Ti3WCN2 (Imm2)

Ti3WCN2 was built from Nb3WCN2 (Imm2; itself made from Nb4N3 by substitution) by replacing Nb by Ti.

VASP relaxed the cell in r2SCAN, with PBE PAW potentials (C, N, Ti_sv, W_sv), a 520 eV cutoff, Gaussian smearing of 0.1 eV. That geometry also served for RPA@r2SCAN (VASP). A copy was also relaxed with PBEsol (VASP).

Computing times, on virtual CPUs of a shared Intel Xeon server
Method | k-points | One run
r2SCAN (VASP) | 12×12×12 | not given
PBEsol (VASP) | 12×12×12 | not given
revTPSS (VASP) | 12×12×12 | not given
RPA@r2SCAN (VASP) | n/a | not given
PBEsol+DMFT (w2dynamics) | 10×10×10 | 22 min on 8 CPUs
One run is the wall time to compute the 7-atom cell from scratch, at fixed geometry with those k-points, plus any analysis of its bands, orbitals and charges, which differs between methods. The RPA's time for a cell covers about twenty starts of its program, on the primitive cell and several k-meshes, which count as one run. DMFT's k-points and times are for primitive cells, which can have fewer atoms, and one run covers its bands and all the iterations of its loop.

The formation energy's elemental references include diamond-cubic C. The RPA's numerical error is about 5 meV per atom in a crystal with a clear gap and 15 in one without, or at times three times that, so it doesn't resolve smaller differences. Optical values are for the mean permittivity over polarisations, from direct transitions, broadened by 0.1 eV or more, and lack excitons, local fields and phonons. They have a k-mesh of their own (18×18×18), which can leave them a few per cent off. Free electrons have Gaussian fillings of 0.2 eV here, and an assumed damping of 0.1 eV. In tests on known metals, the reflectance of orange or red light was typically 5 points off, but up to 30 in coloured ones such as copper and gold.

data_Ti3WCN2
_symmetry_space_group_name_H-M 'Imm2'
_symmetry_Int_Tables_number 44
_cell_length_a 4.237
_cell_length_b 4.269
_cell_length_c 8.486
_cell_angle_alpha 90
_cell_angle_beta 90
_cell_angle_gamma 90
loop_
_atom_site_label
_atom_site_fract_x
_atom_site_fract_y
_atom_site_fract_z
C1 0.5 0 0.2506
N1 0 0.5 0.2478
N2 0 0 0.0004
Ti1 0.5 0 0.4987
Ti2 0 0 0.2399
Ti3 0 0 0.7597
W1 0.5 0 0.0029

Formation energy (eV/atom): r2SCAN gives −1.222, PBEsol gives −1.220, RPA@r2SCAN gives −1.074
Volume per atom (Å³): r2SCAN gives 10.96, PBEsol gives 10.73
Reflectance at 589 nm (%): r2SCAN gives 53.1, PBEsol gives 53.4
Refractive index at 589 nm: r2SCAN gives 2.97, PBEsol gives 3.10

It has no band gap in r2SCAN, and the states at the Fermi level are mainly Ti d and W d. Dynamical mean-field theory (PBEsol+DMFT in w2dynamics; U = 4.6 eV and J = 0.57 eV on Ti d; a static U of 6 eV on N p) describes the paramagnet at 600 K. Such results depend on U and J, and some true Mott insulators stay metals. The paramagnet is a Fermi liquid. It has a mass enhancement of 1.1 and no large unscreened d moment.

At 0 K, the machine-learned potential PET-OMAD-S finds no imaginary vibration in a supercell of 56 atoms.